Relaxed structures: Hf2Nb2CN2

The amount of Ta in Hf2Nb2CN2 was varied, by putting it in place of one Nb atom (5-fold site) in cells of 35 and 14 atoms. In each cell the atoms and the lattice relaxed.

Ta substituting for Nb (5-fold site) in Hf2Nb2CN2 (Imm2), 10% Ta, relaxed in r2SCAN:
35
Lattice="6.7147 -2.2411 -4.4814 -6.7147 2.2411 -4.4814 2.2377 6.7215 -4.4814" pbc="T T T"
N 2.241 4.481 -11.245
C -0.001 6.72 -11.241
Hf 0.002 2.249 -8.97
Nb -2.239 4.481 -8.957
Nb 2.238 4.486 -8.96
Nb 6.7 4.482 -8.959
Hf 0.003 6.721 -8.978
N 0 0 -8.945
N 0 4.483 -8.916
N 4.471 4.481 -8.916
Hf 0 0 -6.809
C 2.238 0.002 -6.76
Hf 4.475 0.006 -6.789
N -0.003 2.241 -6.764
N 4.476 2.24 -6.767
Hf -4.474 4.488 -6.789
C -2.239 4.481 -6.76
Hf -0.003 4.475 -6.789
C 2.237 4.502 -6.752
Hf 4.478 4.475 -6.789
N 0.033 6.722 -6.761
Nb -2.25 2.239 -6.61
Nb 2.242 2.242 -6.608
Nb 6.71 2.239 -6.608
Nb -2.227 6.724 -6.61
Hf 2.234 0 -4.497
Nb -4.462 2.24 -4.478
Nb 0 2.236 -4.479
Hf -2.239 4.481 -4.495
Hf 2.235 4.473 -4.489
N -2.233 2.241 -4.435
N 2.238 2.239 -4.435
N 2.205 0 -2.28
C 0 2.219 -2.271
Ta 0 0 -2.12

Ta substituting for Nb (5-fold site) in Hf2Nb2CN2 (Imm2), 10% Ta, relaxed in PBEsol:
35
Lattice="6.6593 -2.2294 -4.4579 -6.6593 2.2294 -4.4579 2.219 6.686 -4.4579" pbc="T T T"
N 2.222 4.457 -11.175
C -0.001 6.685 -11.182
N 0 0 -8.905
Hf 0.001 2.235 -8.921
Nb -2.22 4.458 -8.913
N -0.001 4.458 -8.881
Nb 2.219 4.462 -8.915
N 4.436 4.457 -8.882
Nb 6.648 4.457 -8.914
Hf 0.003 6.686 -8.927
Hf 0 0 -6.778
Hf 4.437 0.006 -6.763
Hf -4.437 4.464 -6.763
Hf -0.003 4.451 -6.763
Hf 4.441 4.451 -6.763
C 2.22 0.001 -6.724
N -0.003 2.229 -6.717
N 4.439 2.228 -6.719
C -2.22 4.458 -6.724
C 2.219 4.474 -6.718
N 0.023 6.687 -6.715
Nb -2.229 2.227 -6.567
Nb 2.222 2.23 -6.565
Nb 6.657 2.227 -6.565
Nb -2.212 6.688 -6.567
Hf 2.216 0 -4.469
Nb -4.429 2.229 -4.456
Nb 0 2.224 -4.457
Hf -2.22 4.458 -4.468
Hf 2.218 4.451 -4.463
N -2.217 2.229 -4.424
N 2.22 2.228 -4.423
N 2.196 -0.001 -2.257
C 0 2.212 -2.26
Ta 0 0 -2.106

Ta substituting for Nb (5-fold site) in Hf2Nb2CN2 (Imm2), 25% Ta, relaxed in r2SCAN:
14
Lattice="2.2357 -2.2372 4.4805 2.2357 -2.2372 -4.4805 4.478 4.4809 0" pbc="T T T"
N 2.236 -2.237 -4.464
Hf 2.236 -2.237 -2.324
Nb 4.475 0.003 -2.128
Hf 4.478 -2.229 -0.012
Nb 2.249 -0.008 0.006
Nb 6.7 0.014 0.006
Hf 4.471 2.236 -0.012
N 4.475 0.003 0.051
N 4.449 -2.237 2.202
C 2.238 -0.018 2.209
Hf 4.475 0.003 2.178
C 6.712 0.024 2.209
N 4.501 2.244 2.202
Ta 2.236 -2.237 2.356

Ta substituting for Nb (5-fold site) in Hf2Nb2CN2 (Imm2), 25% Ta, relaxed in PBEsol:
14
Lattice="2.2174 -2.2259 4.4584 2.2174 -2.2259 -4.4584 4.441 4.4581 0" pbc="T T T"
N 2.217 -2.226 -4.448
Hf 2.217 -2.226 -2.32
Nb 4.438 0.003 -2.108
Hf 4.44 -2.219 -0.009
Nb 2.227 -0.005 0.003
N 4.438 0.003 0.038
Nb 6.648 0.011 0.003
Hf 4.436 2.226 -0.009
N 4.418 -2.225 2.202
C 2.219 -0.013 2.199
Hf 4.438 0.003 2.155
C 6.657 0.019 2.199
N 4.457 2.231 2.202
Ta 2.217 -2.226 2.35
